Relaxed structures from a DFT study of interstitial Fe in AlSb (F-43m)

They can include metastable forms and reference structures, such as a clean host or a free molecule. Learned potentials proposed many of the starting structures, and made any amorphous part.

A periodic cell (Al27FeSb27, atomic moments summing to 2.1 μB), relaxed in r2SCAN+rVV10:
55
Lattice="9.2372 0 -9.2372 0 9.2372 -9.2372 9.2372 9.2372 0" pbc="T T T"
Sb 10.825 10.798 -16.914
Sb 13.809 13.856 -16.866
Sb 16.979 17.09 -16.921
Fe 16.167 14.646 -16.094
Al 9.224 6.198 -15.408
Al 12.342 9.249 -15.36
Al 9.276 12.336 -15.384
Sb 10.781 7.704 -13.841
Sb 7.741 10.81 -13.832
Sb 13.899 10.78 -13.825
Sb 10.802 13.872 -13.83
Sb 13.898 16.957 -13.846
Sb 16.933 13.872 -13.737
Al 12.35 6.195 -12.285
Al 15.429 9.238 -12.27
Al 3.121 9.255 -12.309
Al 9.275 9.263 -12.293
Al 6.201 12.348 -12.305
Al 12.366 12.343 -12.303
Al 9.261 15.404 -12.302
Al 6.165 6.205 -12.246
Sb 10.822 4.631 -10.76
Sb 4.678 10.785 -10.776
Sb 10.833 10.797 -10.764
Sb 16.979 10.801 -10.762
Sb 7.735 13.874 -10.76
Sb 10.832 16.931 -10.781
Sb 7.739 7.729 -10.743
Sb 13.914 7.688 -10.709
Sb 13.88 13.877 -10.735
Al 0.092 9.267 -9.267
Al 6.203 3.101 -9.218
Al 3.115 6.176 -9.199
Al 9.271 6.163 -9.223
Al 12.356 9.25 -9.213
Al 6.196 9.253 -9.208
Al 3.128 12.299 -9.248
Al 9.291 12.342 -9.228
Al 6.247 15.398 -9.162
Sb 7.731 4.643 -7.673
Sb 4.652 7.724 -7.668
Sb 10.794 7.721 -7.686
Sb 7.749 10.793 -7.693
Sb 13.874 10.825 -7.686
Sb 10.802 13.892 -7.673
Al 6.168 0.075 -6.126
Al 3.108 3.123 -6.144
Al 6.188 6.178 -6.132
Al 12.308 6.2 -6.119
Al 9.259 9.247 -6.144
Al 6.208 12.288 -6.14
Sb 4.646 4.648 -4.59
Sb 7.728 7.718 -4.594
Sb 10.824 10.784 -4.626
Al 0.071 3.065 -3.067

A periodic cell (Al27FeSb27, charge -1, atomic moments summing to 2.6 μB), relaxed in r2SCAN+rVV10:
55
Lattice="9.2372 0 -9.2372 0 9.2372 -9.2372 9.2372 9.2372 0" pbc="T T T"
Al 15.435 15.404 -18.437
Sb 10.801 10.82 -16.92
Sb 13.896 13.86 -16.907
Sb 16.961 16.953 -16.902
Al 6.203 9.242 -15.361
Al 9.272 12.327 -15.366
Al 15.409 12.3 -15.353
Al 12.359 15.4 -15.363
Sb 13.828 10.724 -13.888
Sb 16.976 13.86 -13.856
Sb 10.783 7.698 -13.771
Sb 7.74 10.786 -13.816
Sb 10.817 13.858 -13.823
Sb 13.909 16.94 -13.829
Al 6.212 6.14 -12.299
Al 12.349 6.159 -12.273
Al 9.262 9.243 -12.252
Al 3.146 9.257 -12.301
Al 15.418 9.259 -12.308
Al 6.207 12.335 -12.284
Al 12.375 12.308 -12.303
Al 9.294 15.408 -12.279
Sb 13.9 7.706 -10.751
Sb 13.906 13.86 -10.758
Sb 10.855 16.96 -10.782
Sb 10.81 4.613 -10.749
Sb 7.724 7.698 -10.737
Sb 4.673 10.795 -10.746
Sb 10.821 10.795 -10.745
Sb 16.997 10.754 -10.744
Sb 7.749 13.874 -10.74
Al 6.213 3.074 -9.23
Al 3.123 6.181 -9.2
Al 9.278 6.159 -9.205
Al 0.08 9.203 -9.191
Al 6.208 9.248 -9.203
Al 12.363 9.249 -9.206
Al 3.119 12.325 -9.208
Al 9.289 12.329 -9.198
Fe 1.594 7.709 -7.816
Sb 7.73 4.622 -7.668
Sb 4.689 7.713 -7.682
Sb 10.819 7.708 -7.667
Sb 7.741 10.796 -7.665
Sb 13.911 10.789 -7.669
Sb 10.836 13.861 -7.671
Al 0.078 6.192 -6.171
Al 3.009 9.149 -6.2
Al 3.129 3.088 -6.132
Al 6.2 6.168 -6.135
Al 9.279 9.25 -6.125
Sb 4.66 4.636 -4.586
Sb 7.74 7.704 -4.583
Sb 10.826 10.794 -4.59
Al 0.022 3.083 -3.06

A periodic cell (Al27FeSb27, charge +1, atomic moments summing to 2.9 μB), relaxed in r2SCAN+rVV10:
55
Lattice="9.2372 0 -9.2372 0 9.2372 -9.2372 9.2372 9.2372 0" pbc="T T T"
Sb 10.774 10.781 -16.953
Sb 13.842 13.846 -16.951
Sb 16.921 16.935 -16.997
Al 12.324 9.267 -15.404
Al 15.356 12.303 -15.4
Sb 10.799 7.657 -13.928
Sb 7.66 10.807 -13.916
Sb 16.976 13.833 -13.941
Sb 13.814 16.964 -13.928
Sb 13.828 10.798 -13.815
Sb 10.773 13.844 -13.841
Al 9.158 9.155 -12.487
Al 15.48 15.479 -12.499
Al 12.303 6.153 -12.315
Al 3.08 9.225 -12.305
Al 15.383 9.24 -12.317
Al 6.162 12.314 -12.307
Al 12.31 12.343 -12.262
Al 18.455 12.316 -12.315
Al 9.24 15.394 -12.316
Sb 10.764 4.613 -10.79
Sb 7.693 7.699 -10.815
Sb 13.84 7.703 -10.785
Sb 10.621 10.644 -10.798
Sb 4.618 10.775 -10.789
Sb 16.908 10.786 -10.778
Sb 7.709 13.854 -10.778
Sb 13.98 13.997 -10.838
Sb 10.778 16.922 -10.772
Fe 12.289 12.29 -9.701
Al 6.164 3.124 -9.251
Al 3.137 6.193 -9.257
Al 9.223 6.153 -9.268
Al 6.157 9.237 -9.261
Al 12.263 9.184 -9.239
Al 9.187 12.277 -9.231
Sb 7.694 4.643 -7.69
Sb 4.639 7.72 -7.68
Sb 10.735 7.674 -7.684
Sb 7.669 10.755 -7.673
Sb 13.805 10.799 -7.734
Sb 10.832 13.807 -7.744
Al 9.249 3.089 -6.182
Al 12.292 6.125 -6.178
Al 15.399 9.229 -6.208
Al 9.239 15.402 -6.247
Al 3.071 3.073 -6.089
Al 6.162 6.17 -6.144
Al 9.224 9.23 -6.144
Sb 4.632 4.63 -4.602
Sb 7.693 7.701 -4.599
Sb 10.761 10.756 -4.592
Al 3.071 3.074 -0.02
Al 6.133 6.139 -0.023
Al 9.239 9.251 -0.021

A periodic cell (Al27FeSb27, charge +1, atomic moments summing to 2.9 μB), relaxed in r2SCAN+rVV10:
55
Lattice="9.2372 0 -9.2372 0 9.2372 -9.2372 9.2372 9.2372 0" pbc="T T T"
Sb 13.836 13.878 -16.997
Sb 16.963 16.937 -16.954
Sb 10.845 10.815 -16.923
Al 6.192 9.234 -15.392
Al 9.265 12.311 -15.385
Sb 16.944 14.005 -14.036
Sb 10.858 7.733 -13.851
Sb 7.726 10.775 -13.86
Sb 10.818 13.857 -13.868
Sb 13.823 16.972 -13.888
Sb 13.952 10.806 -13.849
Al 6.186 6.22 -12.401
Al 18.332 12.347 -12.363
Al 9.266 9.238 -12.332
Al 6.185 12.312 -12.327
Al 12.336 12.319 -12.316
Fe 15.753 12.298 -12.283
Al 9.276 15.383 -12.321
Sb 10.722 4.603 -10.838
Sb 7.724 7.695 -10.804
Sb 13.851 7.666 -10.774
Sb 4.628 10.783 -10.806
Sb 10.817 10.762 -10.79
Sb 7.735 13.848 -10.798
Sb 13.942 13.842 -10.803
Sb 10.847 16.916 -10.807
Sb 16.936 10.652 -10.643
Al 9.248 6.152 -9.257
Al 6.191 9.257 -9.284
Al 9.288 12.325 -9.269
Al 6.202 15.385 -9.264
Al 6.171 3.037 -9.154
Al 3.173 6.201 -9.241
Al 0.155 9.174 -9.173
Al 12.337 9.223 -9.236
Sb 10.87 13.851 -7.758
Sb 7.736 4.614 -7.693
Sb 4.71 7.716 -7.698
Sb 10.778 7.698 -7.721
Sb 7.738 10.786 -7.741
Sb 13.838 10.752 -7.658
Al 0.172 6.242 -6.258
Al 6.189 12.359 -6.269
Al 12.323 6.167 -6.189
Al 3.144 9.244 -6.186
Al 9.248 9.239 -6.182
Al 3.079 3.077 -6.132
Al 6.199 6.143 -6.147
Sb 4.646 4.612 -4.626
Sb 7.743 7.692 -4.622
Sb 10.707 10.819 -4.622
Al 3.094 6.122 -3.088
Al 6.186 9.164 -3.056
Al 12.297 9.29 -3.115
Al 3.074 3.097 -0.072

A periodic cell (Al27FeSb27, charge +2, net moment 4 μB), relaxed in HSE06:
55
Lattice="9.2372 0 -9.2372 0 9.2372 -9.2372 9.2372 9.2372 0" pbc="T T T"
Sb 10.78 10.757 -16.934
Sb 13.866 13.842 -16.894
Sb 16.951 16.935 -16.92
Al 6.197 9.249 -15.404
Al 9.251 12.281 -15.407
Fe 13.815 13.743 -13.911
Sb 13.863 16.944 -13.853
Sb 10.8 7.682 -13.841
Sb 7.706 10.788 -13.837
Sb 13.868 10.784 -13.841
Sb 10.817 13.839 -13.845
Sb 16.952 13.834 -13.841
Al 6.188 6.178 -12.289
Al 3.073 9.246 -12.28
Al 9.233 9.213 -12.345
Al 6.166 12.325 -12.309
Al 9.254 15.407 -12.281
Al 12.257 12.236 -12.203
Sb 10.801 4.614 -10.768
Sb 7.723 7.706 -10.751
Sb 13.868 7.682 -10.765
Sb 4.639 10.786 -10.77
Sb 16.957 10.758 -10.756
Sb 13.87 13.831 -10.766
Sb 7.707 13.852 -10.769
Sb 10.793 16.934 -10.763
Sb 10.729 10.709 -10.723
Al 6.201 3.039 -9.21
Al 9.23 6.109 -9.245
Al 3.071 6.168 -9.219
Al 0.013 9.215 -9.227
Al 6.129 9.212 -9.24
Al 12.361 9.227 -9.225
Al 3.07 12.281 -9.225
Al 9.246 12.341 -9.224
Al 6.195 15.408 -9.22
Sb 10.725 7.727 -7.75
Sb 7.708 4.614 -7.674
Sb 4.633 7.681 -7.675
Sb 7.748 10.708 -7.742
Sb 13.861 10.777 -7.68
Sb 10.795 13.846 -7.68
Al 0.021 6.169 -6.168
Al 12.264 6.258 -6.205
Al 3.067 9.223 -6.171
Al 6.272 12.238 -6.21
Al 3.1 3.082 -6.138
Al 6.167 6.143 -6.137
Al 9.25 9.226 -6.113
Sb 4.631 4.617 -4.606
Sb 7.709 7.68 -4.607
Sb 10.797 10.775 -4.614
Al 3.101 6.144 -3.071
Al 0.03 3.037 -3.037
Al 6.198 9.217 -3.04

A periodic cell (Al27FeSb27, charge +1, net moment 3 μB), relaxed in HSE06:
55
Lattice="9.2372 0 -9.2372 0 9.2372 -9.2372 9.2372 9.2372 0" pbc="T T T"
Sb 10.781 10.776 -16.931
Sb 13.884 13.834 -16.927
Sb 16.951 16.937 -16.927
Al 6.185 9.239 -15.399
Al 12.319 9.252 -15.392
Al 9.24 12.295 -15.398
Al 12.325 15.39 -15.383
Sb 10.8 7.69 -13.851
Fe 13.852 13.77 -13.865
Sb 16.952 13.837 -13.859
Sb 7.705 10.776 -13.84
Sb 13.867 10.83 -13.849
Sb 10.777 13.837 -13.831
Sb 13.868 16.949 -13.845
Al 6.164 6.148 -12.307
Al 3.076 9.24 -12.29
Al 9.232 9.203 -12.329
Al 15.414 9.255 -12.298
Al 6.169 12.318 -12.306
Al 9.244 15.405 -12.286
Al 12.246 12.278 -12.226
Sb 10.794 4.614 -10.773
Sb 7.711 7.672 -10.765
Sb 13.876 7.693 -10.776
Sb 4.635 10.776 -10.769
Sb 16.954 10.775 -10.758
Sb 7.713 13.847 -10.762
Sb 13.852 13.838 -10.757
Sb 10.785 16.937 -10.761
Sb 10.755 10.704 -10.735
Al 6.181 3.057 -9.219
Al 9.246 6.126 -9.228
Al 3.071 6.165 -9.22
Al 0.012 9.231 -9.226
Al 6.145 9.202 -9.244
Al 12.351 9.205 -9.211
Al 3.078 12.297 -9.233
Al 9.252 12.307 -9.228
Al 6.188 15.403 -9.228
Sb 7.701 4.613 -7.681
Sb 4.623 7.691 -7.674
Sb 10.785 7.671 -7.694
Sb 7.748 10.7 -7.727
Sb 13.864 10.773 -7.684
Sb 10.786 13.845 -7.687
Al 0.016 6.164 -6.164
Al 6.258 12.269 -6.231
Al 3.093 3.076 -6.145
Al 6.166 6.15 -6.14
Al 9.267 9.202 -6.125
Sb 4.63 4.613 -4.608
Sb 7.698 7.695 -4.6
Sb 10.79 10.774 -4.611
Al 0.018 3.058 -3.056
Al 3.098 6.15 -3.072

A periodic cell (Al27FeSb27, net moment 2 μB), relaxed in HSE06:
55
Lattice="9.2372 0 -9.2372 0 9.2372 -9.2372 9.2372 9.2372 0" pbc="T T T"
Sb 10.777 10.778 -16.937
Sb 13.864 13.86 -16.945
Sb 16.938 16.943 -16.938
Al 9.242 12.31 -15.398
Al 12.343 15.376 -15.371
Sb 10.777 7.694 -13.859
Sb 7.701 10.778 -13.856
Sb 13.858 10.775 -13.856
Sb 16.943 13.86 -13.863
Sb 13.856 16.961 -13.856
Sb 10.771 13.863 -13.848
Fe 13.851 13.897 -13.839
Al 9.233 9.226 -12.319
Al 6.161 12.316 -12.317
Al 12.32 12.318 -12.316
Al 9.241 15.401 -12.304
Al 15.365 15.372 -12.344
Sb 10.778 4.617 -10.78
Sb 7.684 7.677 -10.793
Sb 13.859 7.694 -10.779
Sb 4.621 10.778 -10.777
Sb 10.779 10.768 -10.78
Sb 16.937 10.778 -10.775
Sb 7.701 13.855 -10.776
Sb 13.848 13.862 -10.762
Sb 10.775 16.945 -10.773
Al 9.238 0.003 -9.237
Al 9.236 6.155 -9.239
Al 6.156 9.225 -9.244
Al 12.319 9.226 -9.234
Al 3.077 12.309 -9.238
Al 9.238 12.311 -9.239
Al 15.398 12.308 -9.238
Al 6.172 15.399 -9.237
Al 12.302 15.4 -9.236
Sb 7.697 4.617 -7.696
Sb 4.617 7.695 -7.697
Sb 10.789 7.679 -7.688
Sb 7.696 10.767 -7.699
Sb 13.854 10.778 -7.699
Sb 10.773 13.854 -7.699
Al 6.166 0.004 -6.166
Al 6.157 6.154 -6.156
Al 3.073 9.236 -6.165
Al 9.242 9.226 -6.158
Al 6.159 12.315 -6.158
Al 12.316 12.316 -6.159
Al 9.235 15.398 -6.171
Sb 4.62 4.615 -4.62
Sb 7.698 7.695 -4.617
Sb 10.775 10.778 -4.622
Al 3.071 0.004 -3.073
Al 3.082 6.153 -3.083
Al 6.167 9.236 -3.072
Al 9.235 12.308 -3.078

A periodic cell (Al27FeSb27, charge -1, net moment 3 μB), relaxed in HSE06:
55
Lattice="9.2372 0 -9.2372 0 9.2372 -9.2372 9.2372 9.2372 0" pbc="T T T"
Sb 13.875 13.868 -16.96
Sb 10.786 10.78 -16.927
Sb 16.939 16.946 -16.938
Al 9.247 12.318 -15.384
Al 15.354 12.339 -15.36
Al 12.368 15.345 -15.349
Sb 10.767 7.697 -13.856
Sb 13.858 10.749 -13.853
Sb 7.705 10.776 -13.854
Sb 16.957 13.863 -13.876
Sb 13.855 16.974 -13.857
Sb 10.76 13.867 -13.835
Fe 13.852 13.889 -13.847
Al 12.356 12.338 -12.35
Al 15.341 15.34 -12.369
Al 12.308 6.156 -12.309
Al 9.232 9.229 -12.3
Al 9.234 15.394 -12.304
Sb 10.767 4.608 -10.769
Sb 7.662 7.662 -10.815
Sb 13.853 7.698 -10.77
Sb 4.625 10.773 -10.77
Sb 10.785 10.784 -10.787
Sb 16.93 10.778 -10.785
Sb 7.707 13.853 -10.772
Sb 10.774 16.947 -10.772
Sb 13.838 13.865 -10.748
Al 9.238 0.011 -9.236
Al 9.237 6.174 -9.239
Al 6.179 9.228 -9.242
Al 12.297 9.23 -9.233
Al 3.09 12.316 -9.233
Al 9.238 12.288 -9.238
Al 15.388 12.314 -9.242
Al 6.172 15.394 -9.246
Al 12.303 15.394 -9.229
Sb 7.709 4.609 -7.707
Sb 4.622 7.699 -7.705
Sb 10.806 7.669 -7.667
Sb 7.689 10.786 -7.688
Sb 13.851 10.774 -7.705
Sb 10.769 13.851 -7.704
Al 6.159 0.009 -6.16
Al 3.078 3.08 -6.16
Al 6.168 6.157 -6.167
Al 3.081 9.223 -6.156
Al 9.241 9.23 -6.177
Al 9.242 15.391 -6.171
Sb 4.619 4.63 -4.62
Sb 7.708 7.696 -4.619
Sb 10.77 10.774 -4.624
Al 3.077 0.01 -3.079
Al 6.16 3.081 -3.078
Al 6.159 9.22 -3.08
Al 9.232 12.315 -3.092

A periodic cell (Al27FeSb27, charge -2, net moment 2 μB), relaxed in HSE06:
55
Lattice="9.2372 0 -9.2372 0 9.2372 -9.2372 9.2372 9.2372 0" pbc="T T T"
Sb 13.948 13.794 -17.052
Sb 10.834 10.762 -16.952
Sb 16.991 16.891 -16.981
Al 6.245 9.23 -15.453
Al 9.314 12.318 -15.404
Al 12.478 15.284 -15.418
Al 14.48 13.185 -14.501
Sb 17.042 13.765 -13.961
Sb 10.793 7.656 -13.891
Sb 13.873 10.652 -13.873
Sb 7.764 10.766 -13.88
Sb 13.872 17.056 -13.927
Sb 10.729 13.902 -13.786
Fe 13.1 14.615 -13.074
Al 15.393 15.266 -12.503
Al 12.4 12.248 -12.388
Al 9.251 9.175 -12.311
Al 6.184 12.279 -12.335
Sb 7.636 7.616 -10.867
Sb 10.796 4.584 -10.801
Sb 13.886 7.664 -10.802
Sb 4.669 10.72 -10.787
Sb 16.977 10.745 -10.828
Sb 10.792 10.756 -10.806
Sb 7.731 13.803 -10.782
Sb 10.817 16.906 -10.814
Sb 13.839 13.807 -10.695
Al 9.264 6.181 -9.286
Al 0.053 9.217 -9.268
Al 12.308 9.186 -9.261
Al 3.135 12.287 -9.285
Al 15.456 12.272 -9.263
Al 6.2 15.356 -9.294
Al 3.099 6.14 -9.211
Al 6.314 9.258 -9.217
Al 9.207 12.174 -9.209
Sb 7.752 4.603 -7.725
Sb 10.84 7.629 -7.67
Sb 4.675 7.698 -7.744
Sb 13.893 10.737 -7.742
Sb 10.794 13.8 -7.749
Sb 7.581 10.905 -7.578
Al 9.214 9.258 -6.314
Al 6.183 6.137 -6.186
Al 3.115 9.176 -6.185
Al 12.34 12.274 -6.193
Al 9.292 15.334 -6.203
Sb 4.647 4.58 -4.652
Sb 7.727 7.709 -4.679
Sb 10.781 10.728 -4.677
Al 3.099 0.018 -3.118
Al 3.103 6.12 -3.107
Al 9.169 6.17 -3.074
Al 6.184 9.185 -3.113
Al 9.284 12.285 -3.139

A periodic cell (Al27FeSb27, charge -4), relaxed in HSE06:
55
Lattice="9.2372 0 -9.2372 0 9.2372 -9.2372 9.2372 9.2372 0" pbc="T T T"
Sb 13.998 13.981 -17.159
Sb 10.854 10.872 -16.954
Sb 17.03 17.015 -17.027
Al 12.401 9.336 -15.385
Al 9.307 12.391 -15.373
Al 14.868 12.977 -14.87
Al 12.834 14.951 -14.932
Sb 17.16 13.963 -13.992
Sb 13.953 17.17 -13.959
Sb 10.829 7.773 -13.891
Sb 7.781 10.794 -13.872
Sb 13.789 10.874 -13.78
Sb 10.76 13.799 -13.711
Fe 13.273 13.387 -13.269
Al 14.931 14.95 -12.822
Al 15.398 9.34 -12.4
Al 9.081 9.04 -12.292
Al 6.202 12.314 -12.329
Al 12.004 12.028 -12.028
Sb 7.443 7.407 -10.955
Sb 10.791 4.672 -10.785
Sb 13.895 7.781 -10.836
Sb 4.695 10.762 -10.76
Sb 16.966 10.87 -10.848
Sb 13.7 13.773 -10.754
Sb 7.788 13.856 -10.817
Sb 10.84 16.995 -10.833
Sb 10.553 10.483 -10.571
Al 3.116 6.182 -9.267
Al 6.342 9.183 -9.256
Al 15.376 12.385 -9.306
Al 9.233 6.297 -9.243
Al 12.284 9.053 -9.099
Al 9.123 12.211 -9.124
Sb 13.87 10.791 -7.785
Sb 10.814 13.85 -7.784
Sb 7.718 4.632 -7.719
Sb 4.641 7.744 -7.719
Sb 10.942 7.425 -7.466
Sb 7.53 10.842 -7.528
Al 6.248 0.123 -6.252
Al 0.153 6.229 -6.265
Al 9.259 9.19 -6.345
Al 6.184 6.189 -6.182
Al 12.333 12.311 -6.2
Sb 10.767 10.758 -4.692
Sb 4.644 4.622 -4.643
Sb 7.725 7.75 -4.644
Al 0.063 3.149 -3.171
Al 3.148 0.08 -3.144
Al 3.105 6.19 -3.102
Al 9.27 6.195 -3.113
Al 6.269 6.239 -0.161
Al 0.085 0.11 -0.076
Al 3.177 3.154 -0.049

A periodic cell (Al27FeSb27, charge -3, net moment 1 μB), relaxed in HSE06:
55
Lattice="9.2372 0 -9.2372 0 9.2372 -9.2372 9.2372 9.2372 0" pbc="T T T"
Sb 13.984 13.788 -17.057
Sb 10.825 10.762 -16.952
Sb 16.979 16.885 -16.979
Al 9.281 12.297 -15.397
Al 12.495 15.229 -15.374
Al 15.429 18.418 -15.436
Al 14.451 13.223 -14.464
Sb 17.057 13.742 -14.006
Sb 10.792 7.673 -13.887
Sb 7.733 10.726 -13.888
Sb 13.875 10.662 -13.869
Sb 10.676 13.908 -13.853
Sb 13.88 17.026 -13.856
Fe 13.134 14.573 -13.134
Al 15.382 15.195 -12.501
Al 12.423 12.351 -12.432
Al 9.253 9.189 -12.288
Al 6.189 12.267 -12.334
Sb 7.636 7.59 -10.883
Sb 10.791 4.587 -10.791
Sb 13.881 7.677 -10.801
Sb 4.677 10.726 -10.76
Sb 10.832 10.803 -10.844
Sb 16.959 10.758 -10.828
Sb 7.743 13.797 -10.788
Sb 10.81 16.909 -10.809
Sb 13.852 13.886 -10.676
Al 9.263 6.195 -9.263
Al 12.287 9.2 -9.265
Al 3.141 12.305 -9.268
Al 15.408 12.293 -9.281
Al 6.198 15.348 -9.312
Al 9.272 18.459 -9.269
Al 3.098 6.153 -9.187
Al 6.344 9.246 -9.223
Al 9.221 12.159 -9.22
Sb 7.738 4.584 -7.736
Sb 4.685 7.716 -7.737
Sb 13.887 10.729 -7.739
Sb 10.79 13.798 -7.746
Sb 10.88 7.605 -7.646
Sb 7.59 10.907 -7.578
Al 9.232 9.248 -6.335
Al 6.193 6.136 -6.193
Al 3.124 9.191 -6.175
Al 12.336 12.268 -6.191
Al 9.301 15.337 -6.199
Sb 7.737 7.716 -4.684
Sb 10.778 10.721 -4.671
Sb 4.65 4.581 -4.65
Al 3.11 0.031 -3.099
Al 3.099 6.125 -3.104
Al 9.18 6.158 -3.092
Al 6.177 9.188 -3.125
Al 9.279 12.295 -3.142

A periodic cell (Al27FeSb27, net moment 4 μB), relaxed in HSE06:
55
Lattice="9.2372 0 -9.2372 0 9.2372 -9.2372 9.2372 9.2372 0" pbc="T T T"
Sb 13.889 13.849 -16.958
Sb 10.775 10.796 -16.937
Sb 16.942 16.951 -16.94
Al 12.318 9.266 -15.395
Al 12.363 15.357 -15.353
Sb 10.783 7.713 -13.862
Sb 7.7 10.783 -13.853
Sb 13.854 10.84 -13.856
Fe 13.853 13.777 -13.856
Sb 16.96 13.845 -13.89
Sb 13.854 16.996 -13.859
Sb 10.758 13.848 -13.825
Al 15.344 15.351 -12.37
Al 12.32 6.17 -12.319
Al 9.206 9.205 -12.323
Al 15.394 9.266 -12.318
Al 12.236 12.279 -12.238
Sb 10.781 4.63 -10.779
Sb 7.665 7.649 -10.81
Sb 13.862 7.714 -10.783
Sb 4.624 10.783 -10.773
Sb 16.936 10.798 -10.777
Sb 13.821 13.846 -10.756
Sb 7.705 13.858 -10.772
Sb 10.773 16.951 -10.772
Sb 10.73 10.704 -10.732
Al 6.156 9.208 -9.266
Al 9.237 0.017 -9.239
Al 6.157 3.084 -9.232
Al 3.063 6.173 -9.225
Al 9.236 6.162 -9.24
Al 12.321 9.208 -9.207
Al 9.239 12.303 -9.234
Sb 7.695 4.63 -7.696
Sb 4.614 7.714 -7.692
Sb 10.802 7.655 -7.671
Sb 7.744 10.707 -7.738
Sb 13.854 10.782 -7.7
Sb 10.774 13.857 -7.7
Al 6.17 0.021 -6.17
Al 3.083 3.085 -6.157
Al 9.231 3.083 -6.158
Al 0.013 6.172 -6.175
Al 6.156 6.169 -6.155
Al 9.269 9.209 -6.152
Al 6.232 12.283 -6.235
Sb 4.621 4.627 -4.616
Sb 7.692 7.713 -4.612
Sb 10.778 10.784 -4.621
Al 3.07 0.022 -3.069
Al 0.009 3.083 -3.081
Al 6.16 3.085 -3.077
Al 9.227 6.173 -3.063
Al 3.08 3.082 -0.006
Al 6.176 6.175 -0.013

A periodic cell (Al27FeSb27, charge +2, net moment 4 μB), relaxed in DD-RSH-CAM:
55
Lattice="9.2372 0 -9.2372 0 9.2372 -9.2372 9.2372 9.2372 0" pbc="T T T"
Sb 10.784 10.758 -16.929
Sb 13.865 13.842 -16.909
Sb 16.955 16.933 -16.92
Al 6.19 9.238 -15.405
Al 9.247 12.282 -15.407
Fe 13.832 13.782 -13.89
Sb 10.796 7.68 -13.842
Sb 7.702 10.782 -13.845
Sb 13.865 10.777 -13.845
Sb 10.802 13.842 -13.848
Sb 16.947 13.84 -13.842
Sb 13.865 16.938 -13.848
Al 9.237 9.216 -12.35
Al 6.227 6.216 -12.25
Al 3.071 9.238 -12.286
Al 6.168 12.32 -12.308
Al 9.255 15.406 -12.283
Al 12.242 12.218 -12.2
Sb 10.798 4.61 -10.775
Sb 13.871 7.682 -10.77
Sb 4.631 10.783 -10.774
Sb 16.961 10.757 -10.752
Sb 13.869 13.839 -10.77
Sb 7.706 13.855 -10.768
Sb 10.793 16.932 -10.759
Sb 7.747 7.722 -10.725
Sb 10.731 10.705 -10.72
Al 6.194 3.04 -9.219
Al 9.238 6.096 -9.237
Al 3.073 6.162 -9.221
Al 0.017 9.214 -9.223
Al 6.122 9.216 -9.237
Al 12.369 9.226 -9.225
Al 3.068 12.281 -9.228
Al 9.248 12.338 -9.226
Al 6.192 15.407 -9.219
Sb 10.721 7.735 -7.755
Sb 7.7 4.609 -7.677
Sb 4.632 7.679 -7.679
Sb 7.752 10.705 -7.744
Sb 13.865 10.779 -7.678
Sb 10.794 13.846 -7.681
Al 0.018 6.164 -6.165
Al 12.248 6.26 -6.223
Al 3.07 9.217 -6.168
Al 6.277 12.217 -6.228
Al 3.097 3.08 -6.141
Al 6.166 6.143 -6.138
Al 9.25 9.226 -6.108
Sb 4.632 4.613 -4.606
Sb 7.705 7.682 -4.603
Sb 10.796 10.778 -4.611
Al 3.1 6.143 -3.073
Al 0.021 3.039 -3.044
Al 6.196 9.224 -3.043

A periodic cell (Al27FeSb27, charge +1, net moment 3 μB), relaxed in DD-RSH-CAM:
55
Lattice="9.2372 0 -9.2372 0 9.2372 -9.2372 9.2372 9.2372 0" pbc="T T T"
Sb 10.781 10.776 -16.931
Sb 13.884 13.835 -16.932
Sb 16.951 16.937 -16.927
Al 6.186 9.242 -15.399
Al 12.319 9.249 -15.392
Al 9.239 12.294 -15.398
Al 12.32 15.398 -15.387
Sb 10.801 7.69 -13.851
Fe 13.853 13.773 -13.865
Sb 16.955 13.837 -13.859
Sb 7.705 10.777 -13.839
Sb 13.868 10.821 -13.849
Sb 10.772 13.838 -13.831
Sb 13.868 16.956 -13.845
Al 6.169 6.156 -12.302
Al 3.075 9.242 -12.289
Al 9.232 9.204 -12.331
Al 15.415 9.252 -12.297
Al 6.169 12.319 -12.306
Al 9.242 15.405 -12.286
Al 12.242 12.271 -12.222
Sb 10.795 4.614 -10.774
Sb 7.715 7.677 -10.76
Sb 13.876 7.693 -10.776
Sb 4.635 10.777 -10.769
Sb 16.954 10.774 -10.758
Sb 7.712 13.847 -10.762
Sb 13.852 13.838 -10.752
Sb 10.785 16.937 -10.761
Sb 10.751 10.7 -10.731
Al 6.182 3.057 -9.218
Al 9.246 6.124 -9.228
Al 3.071 6.165 -9.218
Al 0.012 9.231 -9.226
Al 6.143 9.202 -9.244
Al 12.353 9.205 -9.211
Al 3.078 12.296 -9.234
Al 9.252 12.307 -9.228
Al 6.188 15.403 -9.23
Sb 7.701 4.614 -7.68
Sb 4.623 7.691 -7.674
Sb 10.781 7.676 -7.698
Sb 7.752 10.695 -7.731
Sb 13.863 10.774 -7.684
Sb 10.786 13.845 -7.687
Al 0.017 6.164 -6.164
Al 6.262 12.261 -6.236
Al 3.093 3.077 -6.144
Al 6.165 6.15 -6.139
Al 9.267 9.202 -6.123
Sb 4.63 4.614 -4.608
Sb 7.697 7.694 -4.6
Sb 10.79 10.775 -4.612
Al 0.018 3.057 -3.055
Al 3.098 6.149 -3.072
